Relaxed structures: PbTiO3

In PbTiO3, one O atom in 18 (2-fold site) was replaced by N, F or Cl. All runs used one cell of 30 atoms, in which the atoms and the lattice relaxed.

N substituting for O (2-fold site) in PbTiO3 (P4mm), 1 in 18, spin-polarized, relaxed in PBE (Quantum ESPRESSO):
30
Lattice="3.8427 3.816 -4.8312 3.8427 -3.816 -4.8312 -7.6859 3.816 -4.8315" pbc="T T T"
Pb -0.001 3.856 -13.744
Ti -1.904 1.908 -11.604
Ti 1.902 1.908 -11.611
Ti -1.965 5.724 -11.538
O -1.907 1.908 -9.863
O 1.901 1.908 -9.869
O -2.006 5.724 -9.781
Pb -0.003 -0.004 -8.915
Pb 3.845 -0.002 -8.913
Pb -3.844 3.776 -8.913
Pb -0.003 3.82 -8.915
O 1.923 -0.005 -7.355
O 1.923 3.821 -7.355
O -1.941 0.019 -7.283
O 5.781 0.018 -7.281
O 0.02 1.908 -7.347
O 3.822 1.908 -7.341
O -1.941 3.797 -7.283
O -3.848 5.724 -7.325
N -3.845 1.908 -7.233
Ti 1.923 -1.908 -6.816
Ti 1.925 1.908 -6.794
Ti -1.883 1.908 -6.713
O 1.929 -1.908 -5.078
O -1.844 1.908 -4.953
O 1.928 1.908 -5.049
Pb 0.003 0.002 -4.082
O 1.938 -0.018 -2.45
O -3.865 1.908 -2.491
O 0.027 1.908 -2.495

F substituting for O (2-fold site) in PbTiO3 (P4mm), 1 in 18, spin-polarized, relaxed in PBE (Quantum ESPRESSO):
30
Lattice="3.9062 3.8404 -4.668 3.9062 -3.8404 -4.668 -7.8085 3.8404 -4.665" pbc="T T T"
Pb -0.009 3.753 -13.355
Ti -1.946 1.92 -11.22
Ti 1.949 1.92 -11.242
Ti -2.085 5.761 -11.227
O -1.932 1.92 -9.471
O 1.936 1.92 -9.491
O -2.088 5.761 -9.466
Pb -3.916 3.928 -8.687
Pb 0.015 -0.011 -8.62
Pb 3.901 -0.027 -8.629
Pb 0.015 3.852 -8.62
O -1.985 0.032 -7.083
O 1.955 0 -7.084
O 5.895 0.031 -7.068
O -1.985 3.809 -7.083
O 1.955 3.841 -7.084
O -3.906 5.761 -7.104
O 0.026 1.92 -7.025
O 3.886 1.92 -7.038
F -3.906 1.92 -6.917
Ti -1.822 1.92 -6.556
Ti 1.963 1.92 -6.557
Ti 1.956 -1.92 -6.549
O 1.959 -1.92 -4.797
O -1.873 1.92 -4.803
O 2.02 1.92 -4.789
Pb -0.005 0.027 -3.961
O 1.989 -0.031 -2.4
O -3.924 1.92 -2.392
O 0.022 1.92 -2.374

Cl substituting for O (2-fold site) in PbTiO3 (P4mm), 1 in 18, spin-polarized, relaxed in PBE (Quantum ESPRESSO):
30
Lattice="4.0485 3.7273 -4.9653 4.0485 -3.7273 -4.9653 -8.1571 3.7273 -5.0124" pbc="T T T"
Pb -0.082 3.665 -14.112
Ti -2.125 1.864 -11.998
Ti 2.007 1.864 -12.046
Ti -2.517 5.591 -11.902
O -2.113 1.864 -10.281
O 2.031 1.864 -10.323
O -2.75 5.591 -10.138
Pb 4.042 -0.044 -9.171
Pb 0.05 0.021 -9.097
Pb 0.05 3.707 -9.097
Pb -4.131 3.79 -9.147
O 2.022 0.004 -7.667
O -2.007 0.071 -7.656
O -2.007 3.656 -7.656
O 2.022 3.723 -7.667
O 3.905 1.864 -7.561
O -4.133 5.591 -7.576
O 5.987 0.072 -7.55
O 0.12 1.864 -7.468
Ti 2.049 -1.864 -7.051
Ti 2.045 1.864 -6.951
Ti -1.695 1.864 -6.926
Cl -4.132 1.864 -6.652
O 1.989 -1.864 -5.333
O -1.59 1.864 -5.168
O 2.162 1.864 -5.181
Pb -0.007 0.044 -4.206
O -4.076 1.864 -2.671
O 1.939 -0.072 -2.585
O 0.005 1.864 -2.567
